Relaxed structures: CdSnP2

In CdSnP2, one Cd atom in 8 was replaced by Mn, Mo or Te. All runs used one cell of 32 atoms, in which the atoms and the lattice relaxed.

Mn substituting for Cd in CdSnP2 (I-42d), 1 in 8, spin-polarized, relaxed in r2SCAN (VASP):
{"group": "I-4", "cell": {"a": 8.369, "c": 23.115}, "sites": [["Cd", "2a", 0, 0, 0], ["Cd", "2c", 0, 0.5, 0.25], ["Cd", "2d", 0, 0.5, 0.75], ["Cd", "8g", 0.246, 0.7515, 0.3761], ["Mn", "2b", 0, 0, 0.5], ["P", "8g", 0.0035, 0.7551, 0.6879], ["P", "8g", 0.0035, 0.2542, 0.9372], ["P", "8g", 0.0039, 0.7522, 0.1863], ["P", "8g", 0.0059, 0.2462, 0.4407], ["Sn", "4e", 0, 0, 0.2486], ["Sn", "4f", 0, 0.5, 0.5003], ["Sn", "8g", 0.2482, 0.7515, 0.6245]]}

Mn substituting for Cd in CdSnP2 (I-42d), 1 in 8, spin-polarized, relaxed in PBEsol (VASP):
{"group": "I-4", "cell": {"a": 8.303, "c": 23.016}, "sites": [["Cd", "2a", 0, 0, 0], ["Cd", "2c", 0, 0.5, 0.25], ["Cd", "2d", 0, 0.5, 0.75], ["Cd", "8g", 0.2444, 0.7524, 0.3765], ["Mn", "2b", 0, 0, 0.5], ["P", "8g", 0.0014, 0.7538, 0.6881], ["P", "8g", 0.0016, 0.2524, 0.937], ["P", "8g", 0.0019, 0.7496, 0.1858], ["P", "8g", 0.0046, 0.241, 0.442], ["Sn", "4e", 0, 0, 0.248], ["Sn", "4f", 0, 0.5, 0.5004], ["Sn", "8g", 0.2473, 0.7523, 0.6242]]}

Mo substituting for Cd in CdSnP2 (I-42d), 1 in 8, relaxed in r2SCAN (VASP):
{"group": "I-4", "cell": {"a": 8.33, "c": 23.282}, "sites": [["Cd", "2a", 0, 0, 0], ["Cd", "2c", 0, 0.5, 0.25], ["Cd", "2d", 0, 0.5, 0.75], ["Cd", "8g", 0.2448, 0.2489, 0.6237], ["Mo", "2b", 0, 0, 0.5], ["P", "8g", 0.0017, 0.7502, 0.1855], ["P", "8g", 0.0028, 0.7553, 0.689], ["P", "8g", 0.0032, 0.2318, 0.4426], ["P", "8g", 0.0059, 0.254, 0.9368], ["Sn", "4e", 0, 0, 0.2474], ["Sn", "4f", 0, 0.5, 0.5007], ["Sn", "8g", 0.2462, 0.2466, 0.3751]]}

Mo substituting for Cd in CdSnP2 (I-42d), 1 in 8, relaxed in PBEsol (VASP):
{"group": "I-4", "cell": {"a": 8.28, "c": 23.197}, "sites": [["Cd", "2a", 0, 0, 0], ["Cd", "2c", 0, 0.5, 0.25], ["Cd", "2d", 0, 0.5, 0.75], ["Cd", "8g", 0.2445, 0.2495, 0.6237], ["Mo", "2b", 0, 0, 0.5], ["P", "8g", 0.0005, 0.2518, 0.1854], ["P", "8g", 0.0009, 0.7538, 0.6891], ["P", "8g", 0.0013, 0.2297, 0.4425], ["P", "8g", 0.0048, 0.2523, 0.9369], ["Sn", "4e", 0, 0, 0.2472], ["Sn", "4f", 0, 0.5, 0.5005], ["Sn", "8g", 0.2458, 0.2465, 0.375]]}

Te substituting for Cd in CdSnP2 (I-42d), 1 in 8, relaxed in r2SCAN (VASP):
32
Lattice="5.9345 5.9131 -0.0831 -6.0065 5.9847 -0.0408 -0.0053 -6.0696 11.6976" pbc="T T T"
Cd -0.182 5.942 -0.054
Sn 2.874 8.859 -0.097
Cd 0.013 0.024 0.068
P 2.155 5.117 0.825
P -4.504 4.433 1.438
P -1.677 7.403 1.444
P -1.536 1.6 1.563
Te -0.337 3.691 2.416
Cd -0.056 8.851 2.823
Sn -3.205 5.997 2.925
Sn 3.065 5.858 2.991
P 1.234 1.368 4.332
P 1.389 7.24 4.281
P 4.454 4.311 4.395
P -1.746 4.47 4.365
Cd 2.882 2.733 5.739
Sn -0.052 5.808 5.785
Sn 0.053 -0.174 5.892
Cd -3.046 2.738 5.903
P 4.461 1.292 7.239
P 1.439 4.338 7.174
P -1.428 1.325 7.301
P 1.453 -1.684 7.356
Sn 0.024 2.879 8.658
Sn -0.018 -3.147 8.787
Cd 2.983 -0.177 8.8
Cd -3.013 -0.092 8.769
P 1.395 1.37 10.133
P -1.453 4.276 10.122
P -1.569 -1.72 10.19
P -4.517 1.441 10.231
Sn -2.954 2.888 11.609

Te substituting for Cd in CdSnP2 (I-42d), 1 in 8, relaxed in PBEsol (VASP):
32
Lattice="5.8646 5.8614 -0.0852 -5.9359 5.9326 -0.0361 -0.0119 -6.0144 11.676" pbc="T T T"
Sn 2.852 8.759 -0.088
Cd -0.196 5.856 -0.007
Cd 0.01 0.024 0.076
P 2.212 5.191 0.752
P -4.467 4.384 1.434
P -1.653 7.342 1.45
P -1.481 1.575 1.575
Te -0.277 3.699 2.391
Cd -0.06 8.777 2.819
Sn -3.182 5.947 2.926
Sn 3.022 5.796 3.011
P 1.147 1.394 4.278
P -1.717 4.411 4.348
P 1.358 7.197 4.28
P 4.393 4.231 4.402
Cd 2.805 2.688 5.708
Sn -0.063 5.757 5.786
Sn 0.05 -0.178 5.883
Cd -2.999 2.709 5.882
P 4.361 1.285 7.22
P 1.445 4.299 7.164
P 1.468 -1.671 7.335
P -1.43 1.308 7.296
Sn 0.03 2.85 8.653
Sn -0.028 -3.116 8.759
Cd 2.944 -0.172 8.792
Cd -2.986 -0.085 8.762
P 1.36 1.313 10.141
P -1.439 4.258 10.111
P -1.562 -1.689 10.173
P -4.48 1.411 10.216
Sn -2.94 2.876 11.595
